Crystal record: Eu13Mn4Hg7 (R3m)

The starting structure is that of Mg7Dy13Co4 (R3m), with Dy replaced by Eu, Co replaced by Mn, and Mg replaced by Hg.

VASP relaxed the atoms and the lattice in PBE+U, with PBE PAW potentials (Mn_pv, Eu, Hg), a 520 eV cutoff, Gaussian smearing of 0.1 eV, U = 6 eV on Eu f and 3×3×3 k-points along the computed cell's own vectors. The spins are collinear and spin–orbit coupling is left out, so no moment has an orbital part. An atom's moment is the part within a sphere round it, so the atoms' moments needn't add up to the cell's. In a test, such moments on V to Ni lay typically 0.2 to 0.4 μB from measured ordered moments. In a test, a search of spin orders like the one below ended with antiparallel spins for three in four known antiferromagnets, and with parallel ones for seven in eight ferromagnets.

Computing times, on virtual CPUs of a shared Intel Xeon server
Method | k-points | Work | Runs | Total CPU time
PBE+U (VASP) | 3×3×3 | 1 cell of 24 atoms, relaxed | 5 | 69 h
A total includes any relaxation, mostly from another method's geometry, and further runs for band edges, spin states, other properties or references, whose cells and meshes can differ.

The atoms moved far, or the cell changed much in shape, as it relaxed. So its bonds may not be those of the starting structure. The PBE+U formation energy is against the pure elements, each relaxed by the same method, and has no fitted corrections. In a test on known compounds, such values lay typically 0.05 eV per atom from measured enthalpies, and over 0.18 in one case of ten. It doesn't show whether the crystal is stable against other compounds.

Net spin moment of the 24-atom cell: PBE+U gives 81.70 μB
Formation energy: PBE+U gives −0.076 eV/atom
Volume: PBE+U gives 32.89 Å³ per atom

In PBE+U the state given has antiparallel spins that don't cancel, and no gap or one of under 0.1 eV. Its spins started with sizes of 4 μB on Mn and 7 μB on Eu. The crystal was first relaxed from a start with the spin of Eu opposed to those of the 3d metals, and one other pattern of signs was then tried at that geometry. The first state is the one given. The other had parallel spins, with a net moment of 110.04 μB for this cell, and lay 67 meV per atom of Eu or Mn above it. An order that wasn't tried may lie lower. The relaxation kept the symmetry of the atoms and their starting spins. Any distortions of under 0.02 Å were then averaged out.

The crystal is trigonal (R3m). Its 24-atom cell in JSON:
{"lattice_angstrom": [[5.5304, 3.193, 7.4513], [-5.5304, 3.193, 7.4513], [0.0, -6.3859, 7.4513]], "species": ["Mn", "Mn", "Mn", "Mn", "Eu", "Eu", "Eu", "Eu", "Eu", "Eu", "Eu", "Eu", "Eu", "Eu", "Eu", "Eu", "Eu", "Hg", "Hg", "Hg", "Hg", "Hg", "Hg", "Hg"], "fractional": [[0.1945, 0.1945, 0.1945], [0.1292, 0.518, 0.1292], [0.518, 0.1292, 0.1292], [0.1292, 0.1292, 0.518], [0.1879, 0.1879, 0.8062], [0.8062, 0.1879, 0.1879], [0.1879, 0.8062, 0.1879], [0.7942, 0.7942, 0.1535], [0.1535, 0.7942, 0.7942], [0.7942, 0.1535, 0.7942], [0.3428, 0.3428, 0.3428], [0.3904, 0.8839, 0.3904], [0.8839, 0.3904, 0.3904], [0.3904, 0.3904, 0.8839], [0.6009, 0.6009, 0.9502], [0.9502, 0.6009, 0.6009], [0.6009, 0.9502, 0.6009], [0.6054, 0.6054, 0.6054], [0.5661, 0.2879, 0.5661], [0.2879, 0.5661, 0.5661], [0.5661, 0.5661, 0.2879], [0.9741, 0.9741, 0.4719], [0.4719, 0.9741, 0.9741], [0.9741, 0.4719, 0.9741]]}

Spin moments in μB, in the same order of atoms:
PBE+U: −3.84 −3.67 −3.67 −3.67 6.81 6.81 6.81 6.83 6.83 6.83 6.79 6.82 6.82 6.82 6.82 6.82 6.82 0.02 0.01 0.01 0.01 0.05 0.05 0.05